Tetragonal YAgOSe from first principles

YAgOSe was built from GdAgSSe (I41md; itself made from GdAgSe2 by substitution) by replacing S by O, then replacing Gd by Y.

VASP relaxed the cell in PBEsol, with PBE PAW potentials (O, Se, Y_sv, Ag), a 520 eV cutoff, Gaussian smearing of 0.02 eV. A copy was also relaxed with the machine-learned potential MACE-MPA-0+D3(BJ).

Computing times, on virtual CPUs of a shared server
Method | k-points | One run
PBEsol (VASP) | 7×7×7 | 95 s on 4 CPUs
MACE-MPA-0+D3(BJ) | n/a | under 1 s on 1 CPU
One run is the wall time to compute the 8-atom cell from scratch, at fixed geometry with those k-points, plus any analysis of its bands, orbitals and charges, which differs between methods.

A machine-learned potential finds that this structure, once disturbed, distorts and gains at least 210 meV per atom.

The crystal is tetragonal (I41md). Its primitive cell in extended XYZ format, in Å:
8
Lattice="-2.6509 2.6509 5.302 2.6509 -2.6509 5.302 2.6509 2.6509 -5.302" pbc="T T T"
O 0 0 2.415
O 0 2.651 5.066
Se 0 0 7.794
Se 2.651 0 5.143
Ag 0 0 4.928
Ag 2.651 0 2.277
Y 0 0 0.345
Y 0 2.651 2.996

Y has 3 O at 2.07 to 2.71 and 3 Se at 2.70 to 3.15 Å; Ag has 3 O at 2.51 to 2.65 and 3 Se at 2.66 to 2.87 Å.

Band gap (eV): PBEsol gives 0.81
Formation energy (eV/atom): PBEsol gives −1.509, MACE-MPA-0+D3(BJ) gives −1.559
Volume per atom (Å³): PBEsol gives 18.63, MACE-MPA-0+D3(BJ) gives 18.78

In PBEsol the gap is indirect; the valence edge is mainly Ag d, Se p and O p.

At 0 K, MACE-MPA-0+D3(BJ) finds it unstable, with imaginary vibration at the zone centre (down to 200i cm⁻¹).